Relaxed structures: ScMn3Ni8

In ScMn3Ni8, one Mn atom in 9 (next to 3 Mn, 12 Ni and 1 Sc) was replaced by Fe, Cu or Mo. All runs used one cell of 36 atoms, in which the atoms and the lattice relaxed.

ScMn3Ni8 (P3m1), spin-polarized, relaxed in PBEsol:
{"group": "P3m1", "cell": {"a": 4.674, "c": 7.602}, "sites": [["Mn", "1a", 0, 0, 0.6198], ["Mn", "1b", "1/3", "2/3", 0.1447], ["Mn", "1b", "1/3", "2/3", 0.5032], ["Ni", "1c", "2/3", "1/3", 0.0668], ["Ni", "1c", "2/3", "1/3", 0.5674], ["Ni", "3d", 0.0062, 0.5031, 0.8119], ["Ni", "3d", 0.3291, 0.1646, 0.32], ["Sc", "1a", 0, 0, 0.9999]]}

Fe substituting for Mn (next to 3 Mn, 12 Ni and 1 Sc) in ScMn3Ni8 (P3m1), 1 in 9, spin-polarized, relaxed in PBEsol:
{"group": "P31m", "cell": {"a": 8.088, "c": 7.595}, "sites": [["Fe", "1a", 0, 0, 0.6159], ["Mn", "2b", "1/3", "2/3", 0.6206], ["Mn", "3c", 0, 0.33, 0.5045], ["Mn", "3c", 0, 0.333, 0.1446], ["Ni", "3c", 0, 0.4969, 0.811], ["Ni", "3c", 0, 0.6662, 0.0669], ["Ni", "3c", 0, 0.6687, 0.5675], ["Ni", "3c", 0, 0.8356, 0.3203], ["Ni", "6d", 0.1631, 0.3325, 0.8119], ["Ni", "6d", 0.1687, 0.6665, 0.3205], ["Sc", "1a", 0, 0, 0.9973], ["Sc", "2b", "1/3", "2/3", 0.9996]]}

Fe substituting for Mn (next to 3 Mn, 12 Ni and 1 Sc) in ScMn3Ni8 (P3m1), 1 in 9, spin-polarized, relaxed in r2SCAN:
{"group": "P31m", "cell": {"a": 8.167, "c": 7.678}, "sites": [["Fe", "1a", 0, 0, 0.6137], ["Mn", "2b", "1/3", "2/3", 0.6206], ["Mn", "3c", 0, 0.3316, 0.5038], ["Mn", "3c", 0, 0.3326, 0.1438], ["Ni", "3c", 0, 0.4972, 0.8121], ["Ni", "3c", 0, 0.6664, 0.067], ["Ni", "3c", 0, 0.6686, 0.5684], ["Ni", "3c", 0, 0.8353, 0.3216], ["Ni", "6d", 0.1628, 0.3316, 0.8121], ["Ni", "6d", 0.1687, 0.6666, 0.32], ["Sc", "1a", 0, 0, 0.998], ["Sc", "2b", "1/3", "2/3", 0.9987]]}

Cu substituting for Mn (next to 3 Mn, 12 Ni and 1 Sc) in ScMn3Ni8 (P3m1), 1 in 9, spin-polarized, relaxed in PBEsol:
{"group": "P31m", "cell": {"a": 8.087, "c": 7.594}, "sites": [["Cu", "1a", 0, 0, 0.6175], ["Mn", "2b", "1/3", "2/3", 0.6179], ["Mn", "3c", 0, 0.3254, 0.5061], ["Mn", "3c", 0, 0.3335, 0.1453], ["Ni", "3c", 0, 0.4969, 0.8143], ["Ni", "3c", 0, 0.6637, 0.5675], ["Ni", "3c", 0, 0.6688, 0.0673], ["Ni", "3c", 0, 0.8357, 0.3196], ["Ni", "6d", 0.1641, 0.3342, 0.8113], ["Ni", "6d", 0.1687, 0.6663, 0.3199], ["Sc", "1a", 0, 0, 0.9929], ["Sc", "2b", "1/3", "2/3", 0.999]]}

Cu substituting for Mn (next to 3 Mn, 12 Ni and 1 Sc) in ScMn3Ni8 (P3m1), 1 in 9, spin-polarized, relaxed in r2SCAN:
{"group": "P31m", "cell": {"a": 8.165, "c": 7.676}, "sites": [["Cu", "1a", 0, 0, 0.6177], ["Mn", "2b", "1/3", "2/3", 0.6185], ["Mn", "3c", 0, 0.3252, 0.5059], ["Mn", "3c", 0, 0.3336, 0.1434], ["Ni", "3c", 0, 0.497, 0.8137], ["Ni", "3c", 0, 0.6654, 0.5683], ["Ni", "3c", 0, 0.668, 0.0675], ["Ni", "3c", 0, 0.8362, 0.319], ["Ni", "6d", 0.1638, 0.3339, 0.8126], ["Ni", "6d", 0.1687, 0.6666, 0.3202], ["Sc", "1a", 0, 0, 0.9905], ["Sc", "2b", "1/3", "2/3", 0.9983]]}

Mo substituting for Mn (next to 3 Mn, 12 Ni and 1 Sc) in ScMn3Ni8 (P3m1), 1 in 9, spin-polarized, relaxed in PBEsol (doubtful):
{"group": "P31m", "cell": {"a": 8.086, "c": 7.621}, "sites": [["Mn", "2b", "1/3", "2/3", 0.3795], ["Mn", "3c", 0, 0.6655, 0.8558], ["Mn", "3c", 0, 0.6739, 0.4954], ["Mo", "1a", 0, 0, 0.3845], ["Ni", "3c", 0, 0.1657, 0.6816], ["Ni", "3c", 0, 0.3332, 0.4328], ["Ni", "3c", 0, 0.3365, 0.9337], ["Ni", "3c", 0, 0.5038, 0.19], ["Ni", "6d", 0.1635, 0.8316, 0.1871], ["Ni", "6d", 0.1684, 0.5029, 0.6796], ["Sc", "1a", 0, 0, 0.9953], ["Sc", "2b", "1/3", "2/3", 0.0002]]}

Mo substituting for Mn (next to 3 Mn, 12 Ni and 1 Sc) in ScMn3Ni8 (P3m1), 1 in 9, spin-polarized, relaxed in r2SCAN (doubtful):
{"group": "P31m", "cell": {"a": 8.167, "c": 7.701}, "sites": [["Mn", "2b", "1/3", "2/3", 0.6212], ["Mn", "3c", 0, 0.3299, 0.5032], ["Mn", "3c", 0, 0.3338, 0.142], ["Mo", "1a", 0, 0, 0.6184], ["Ni", "3c", 0, 0.4966, 0.8123], ["Ni", "3c", 0, 0.6646, 0.0664], ["Ni", "3c", 0, 0.6654, 0.568], ["Ni", "3c", 0, 0.8343, 0.3205], ["Ni", "6d", 0.1634, 0.3315, 0.8126], ["Ni", "6d", 0.1686, 0.6669, 0.3193], ["Sc", "1a", 0, 0, 0.0044], ["Sc", "2b", "1/3", "2/3", 0.9995]]}
